Computed properties of NaLiAuF6 (P-31c)

NaLiAuF6 was modelled from NaLiCuF6 (P312) by rearranging the Li and Cu atoms into a pattern of space group P-31c, then replacing Cu by Au.

The geometry is from r2SCAN (VASP, 520 eV cutoff) under symmetry constraints. Values from PBEsol (Quantum ESPRESSO) and the machine-learned potential SevenNet-l3i5 follow a separate relaxation.

Computing times, on virtual CPUs of a shared AMD EPYC server
Method | k-points | One run
r2SCAN (VASP) | 7×7×3 | not given
PBEsol (Quantum ESPRESSO) | 7×7×3 | 2 min on 6 CPUs
OFR2 (VASP) | 7×7×3 | not given
SevenNet-l3i5 | n/a | under 1 s on 1 CPU
One run is the wall time to compute the 18-atom cell from scratch, at fixed geometry with those k-points, plus any analysis of its bands, orbitals and charges, which differs between methods.

A machine-learned potential finds that this structure, once disturbed, distorts and gains at least 14 meV per atom. The density of states is a broadened average over interpolated bands, and can be 20% or more from the value at the Fermi level itself. A review of the runs doubts the density of states, as the average over energy may be far from the value at the Fermi level itself, and can even change the other way.

data_NaLiAuF6
_symmetry_space_group_name_H-M 'P-31c'
_symmetry_Int_Tables_number 163
_cell_length_a 5.232
_cell_length_b 5.232
_cell_length_c 9.688
_cell_angle_alpha 90
_cell_angle_beta 90
_cell_angle_gamma 120
loop_
_atom_site_label
_atom_site_fract_x
_atom_site_fract_y
_atom_site_fract_z
Li1 0.3333 0.6667 0.25
Au1 0.6667 0.3333 0.25
F1 0.0008 0.3537 0.3621
Na1 0 0 0

Property | Method and value
Formation energy (eV/atom) | r2SCAN gives −1.968, PBEsol gives −1.794, SevenNet-l3i5 gives −1.931
Volume per atom (Å³) | r2SCAN gives 12.76, PBEsol gives 13.35, SevenNet-l3i5 gives 13.81
Bulk modulus (GPa) | SevenNet-l3i5 gives 32
Density of states within 0.4 eV of E_F (states/eV per atom) | r2SCAN gives 0.61, PBEsol gives 0.61

It has no band gap in r2SCAN, and the states at the Fermi level are mainly Au d and F p. The hybrid HSE06 in the program VASP has no result, as it failed a test of convergence.

At 0 K, SevenNet-l3i5 finds no imaginary vibration in a supercell of 72 atoms.